MgCu2PbTe4 (I-42m)

This crystal was modelled from MgCu2SnTe4 (I-42m) by replacing Sn by Pb.

How was it computed?
The DFT code relaxed the cell in r2SCAN, with the DFT code's soft PAW datasets, plane waves to 500 eV, Gaussian smearing of 0.1 eV. A copy was also relaxed with PBEsol, the machine-learned potential PET-OMat-S and the hybrid HSE06.

Computing times, on virtual CPUs of a shared AMD EPYC server
Method | k-points | One run
r2SCAN | 8×8×8 | 2.7 min on 1 CPU
PBEsol | 8×8×8 | 1.7 min on 1 CPU
r2SCAN+rVV10 | 8×8×8 | 95 s on 1 CPU
HSE06 | 8×8×8 | 75 s on 16 CPUs
PET-OMat-S | n/a | under 1 s on 1 CPU
One run is the wall time to compute the 8-atom cell from scratch, at fixed geometry with those k-points, plus any analysis of its bands, orbitals and charges, which differs between methods.

The density of states is a broadened average over interpolated bands, and can be 20% or more from the value at the Fermi level itself.

Where are the atoms?
The crystal is tetragonal (I-42m). Its primitive cell in POSCAR format:
MgCu2PbTe4
1.0
-3.1378 3.1378 6.2671
3.1378 -3.1378 6.2671
3.1378 3.1378 -6.2671
Mg Cu Pb Te
1 2 1 4
Direct
0 0 0
0.25 0.75 0.5
0.75 0.25 0.5
0.5 0.5 0
0.9031 0.3852 0
0.6148 0.6148 0.5179
0.3852 0.9031 0
0.0969 0.0969 0.4821

What is known of its stability?
At 0 K, r2SCAN finds no imaginary vibration at the zone centre.

What does the calculation predict?
Property | r2SCAN | PBEsol | PET-OMat-S | HSE06
Formation energy (eV/atom) | −0.345 | −0.208 | −0.271 | −0.387
Volume per atom (Å³) | 30.85 | 30.10 | 31.49 | 30.92
Bulk modulus (GPa) | n/a | n/a | 41 | n/a
Density of states at E_F (states/eV per atom) | 0.20 | 0.24 | n/a | n/a
Highest phonon at Γ (cm⁻¹) | 272 | 271 | 261 | n/a

It has no band gap in r2SCAN, and the states at the Fermi level are mainly Te p and Cu d.